Relaxed structures: LiI

Hydrostatic pressure was applied to LiI. The atoms and the lattice relaxed at each pressure.

LiI (Fm-3m), relaxed in r2SCAN+D3(BJ) (GPAW):
{"group": "Fm-3m", "cell": {"a": 5.962}, "sites": [["I", "4b", 0, 0, 0.5], ["Li", "4a", 0, 0, 0]]}

LiI (Fm-3m), at 1 GPa, relaxed in r2SCAN+D3(BJ) (GPAW):
{"group": "Fm-3m", "cell": {"a": 5.884}, "sites": [["I", "4b", 0, 0, 0.5], ["Li", "4a", 0, 0, 0]]}

LiI (Fm-3m), at 2 GPa, relaxed in r2SCAN+D3(BJ) (GPAW):
{"group": "Fm-3m", "cell": {"a": 5.818}, "sites": [["I", "4b", 0, 0, 0.5], ["Li", "4a", 0, 0, 0]]}

LiI (Fm-3m), at 3 GPa, relaxed in r2SCAN+D3(BJ) (GPAW):
{"group": "Fm-3m", "cell": {"a": 5.761}, "sites": [["I", "4b", 0, 0, 0.5], ["Li", "4a", 0, 0, 0]]}
